Crystal record: LaCuCdAs2 (P3m1)

The starting structure is a calculated one, made by putting other elements into a structure from the Materials Project or the Crystallography Open Database and relaxing it with the learned potential PET-OMat.

Method
r2SCAN: meta-GGA DFT (our DFT code), gave the structure
HSE06: hybrid DFT (our DFT code), relaxed for itself
PBEsol: plane-wave DFT (our DFT code), relaxed for itself

Computing times, on virtual CPUs of a shared AMD EPYC server
Method | k-points | One run
r2SCAN (our DFT code) | 10×10×5 | 88 s on 1 CPU
PBEsol (our DFT code) | 10×10×5 | 36 s on 1 CPU
rSCAN (GPAW) | 10×10×5 | not given
HSE06 (our DFT code) | 10×10×5 | 46 s on 8 CPUs
r2SCAN0 (VASP) | 4×4×2 | not given
RPA@r2SCAN (VASP) | n/a | not given
One run is the wall time to compute the 5-atom cell from scratch, at fixed geometry with those k-points, plus any analysis of its bands, orbitals and charges, which differs between methods. Semilocal runs correct the energies, forces and stresses of r2SCAN0 (VASP) for a coarse k-mesh, and a single run's time leaves them out. The RPA's time for a cell covers about twenty starts of its program, on the primitive cell and several k-meshes, which count as one run.

Structure
The crystal is trigonal (P3m1). Its primitive cell in fractional coordinates:
a, b, c = 4.291, 4.291, 7.297 Å; α, β, γ = 90°, 90°, 120°
Cu 0.3333 0.6667 0.2982
As 0.3333 0.6667 0.7528
As 0.6667 0.3333 0.2473
Cd 0.6667 0.3333 0.6086
La 0 0 0.0003

Cd has 4 As at 2.64 to 2.69 Å.

Properties
Property | r2SCAN | HSE06 | PBEsol
Band gap (eV) | 0.32 | 0.62 | 0.12
Formation energy (eV/atom) | −0.813 | −0.844 | −0.651
Volume per atom (Å³) | 23.28 | 23.31 | 22.30
Bulk modulus (GPa) | 61 | 60 | n/a
Harmonic-mean electron mass (m_e) | 0.277 | 0.262 | n/a
Harmonic-mean hole mass (m_e) | 0.23 | 0.19 | n/a

In r2SCAN the gap is indirect; the valence edge is mainly As p and Cu d. r2SCAN0 typically makes a semiconductor's gap 0.7 eV too wide. The hybrid r2SCAN0 in the program VASP disagrees on the band gap, giving 1.44 eV. VdW-DF2 in the program VASP disagrees on the volume per atom, giving 26.48 Å³.

Stability
At 0 K, PBEsol finds almost no stiffness against one strain, though vdW-DF2 in the program VASP finds no imaginary vibration at the zone centre. The RPA's numerical error is about 5 meV per atom in a crystal with a clear gap and 15 in one without, or at times three times that, so it doesn't resolve smaller differences. In RPA@r2SCAN (VASP), at the r2SCAN geometry, this crystal's formation energy from the elements is −0.736 eV/atom.